Relaxed structures: Fe2CoPd

Films of Fe2CoPd with (110) faces were cut to different thicknesses. Each has the bulk's composition, and bare surfaces. Indices refer to the conventional cell of the ordered crystal (P4/mmm). The in-plane lattice was held at the bulk's, and all atoms relaxed.

Fe2CoPd (P4/mmm), spin-polarized, relaxed in PBEsol (GPAW):
{"group": "P4/mmm", "cell": {"a": 2.702, "c": 6.689}, "sites": [["Co", "1c", 0.5, 0.5, 0], ["Fe", "2g", 0, 0, 0.2247], ["Pd", "1d", 0.5, 0.5, 0.5]]}

The (110) surface of Fe2CoPd (P4/mmm), 3.8 Å film, spin-polarized, relaxed in PBEsol (GPAW):
8
Lattice="6.6889 0 0 0 3.8209 0 0 0 14.8979" pbc="T T F"
Co 0 0 6.508
Pd 3.344 0 6.492
Fe 1.465 1.91 6.599
Fe 5.224 1.91 6.599
Fe 1.465 0 8.298
Fe 5.224 0 8.298
Co 0 1.91 8.39
Pd 3.344 1.91 8.406

The (110) surface of Fe2CoPd (P4/mmm), 5.7 Å film, spin-polarized, relaxed in PBEsol (GPAW):
12
Lattice="6.6889 0 0 0 3.8209 0 0 0 16.7958" pbc="T T F"
Pd 3.344 0 6.46
Fe 1.444 1.91 6.541
Fe 5.245 1.91 6.541
Co 0 0 6.556
Fe 1.538 0 8.398
Fe 5.151 0 8.398
Co 0 1.91 8.398
Pd 3.344 1.91 8.398
Co 0 0 10.239
Pd 3.344 0 10.336
Fe 1.444 1.91 10.255
Fe 5.245 1.91 10.255

The (110) surface of Fe2CoPd (P4/mmm), 7.6 Å film, spin-polarized, relaxed in PBEsol (GPAW):
16
Lattice="6.6889 0 0 0 3.8209 0 0 0 18.6937" pbc="T T F"
Pd 3.344 0 6.447
Co 0 0 6.547
Fe 1.438 1.91 6.549
Fe 5.251 1.91 6.549
Fe 1.525 0 8.376
Fe 5.164 0 8.376
Co 0 1.91 8.421
Pd 3.344 1.91 8.361
Co 0 0 10.273
Pd 3.344 0 10.333
Fe 1.525 1.91 10.317
Fe 5.164 1.91 10.317
Fe 1.438 0 12.145
Fe 5.251 0 12.145
Co 0 1.91 12.147
Pd 3.344 1.91 12.247
